Crystal record: TaMoS4 (Pc)

The starting structure is that of MoS2 (R3m), with 1/2 of the Mo replaced by Ta in one ordered arrangement.

Our DFT code relaxed the cell in r2SCAN+D3(BJ), with our DFT code's soft PAW datasets, plane waves to 500 eV, Gaussian smearing of 0.1 eV. That geometry also served for the hybrid HSE06+D3(BJ) (our DFT code). A copy was also relaxed with rVV10 (our DFT code).

Computing times, on virtual CPUs of a shared AMD EPYC server
Method | k-points | One run
r2SCAN+D3(BJ) (our DFT code) | 6×5×6 | 2 min on 1 CPU
r2SCAN+D3(BJ) (VASP) | 6×5×6 | not given
rVV10 (our DFT code) | 6×5×6 | 89 s on 1 CPU
TASK (VASP) | 6×5×6 | not given
r2SCAN+SOC (our DFT code) | 6×5×6 | 2.1 min on 4 CPUs
HSE06+D3(BJ) (our DFT code) | 6×5×6 | 1.8 min on 6 CPUs
PBEsol+DMFT (w2dynamics) | 6×6×6 | not given
One run is the wall time to compute the 12-atom cell from scratch, at fixed geometry with those k-points, plus any analysis of its bands, orbitals and charges, which differs between methods. DMFT's k-points and times are for primitive cells, which can have fewer atoms, and one run covers its bands and all the iterations of its loop.

The formation energy's elemental references include the S8 molecule. HSE06+D3(BJ) tends to make a metal's bands too wide and its moments too large, so a GGA is often nearer to measurement. The density of states is a broadened average over interpolated bands, and can be 20% or more from the value at the Fermi level itself. The k-mesh alone can make changes of about 3% in the density of states, so its trend here is hardly resolved.

The crystal is monoclinic, Pc (No. 7), with a = 6.334 Å, b = 6.517 Å, c = 5.633 Å, β = 107.2°. Its sites are S 2a (0.254, 0.628, 0.424), 2a (0.745, 0.628, 0.254), 2a (0.255, 0.122, 0.412), 2a (0.744, 0.122, 0.242); Mo 2a (0.999, 0.119, 0.997); Ta 2a (0.999, 0.631, 0.003).

Formation energy (eV/atom): r2SCAN+D3(BJ) gives −1.169, rVV10 gives −1.058
Volume per atom (Å³): r2SCAN+D3(BJ) gives 18.51, rVV10 gives 19.14
Bulk modulus (GPa): rVV10 gives 56
Density of states within 0.4 eV of E_F (states/eV per atom): r2SCAN+D3(BJ) gives 0.44, HSE06+D3(BJ) gives 0.34, rVV10 gives 0.50

It has no band gap in r2SCAN+D3(BJ), and the states at the Fermi level are mainly Mo d, Ta d and S p. It has none in HSE06+D3(BJ) either. Dynamical mean-field theory (PBEsol+DMFT in w2dynamics; U = 3.2 eV and J = 0.53 eV on Mo d; a static U of 3 eV on S p) describes the paramagnet at 600 K. Such results depend on U and J, and some true Mott insulators stay metals. The paramagnet is a Fermi liquid. It has a mass enhancement of 1.1 and no large unscreened d moment.

A sample of this composition has been made, with a cell that fits P63/mmc (Hotje et al., 2005).

At 0 K, rVV10 finds no imaginary vibration at the zone centre.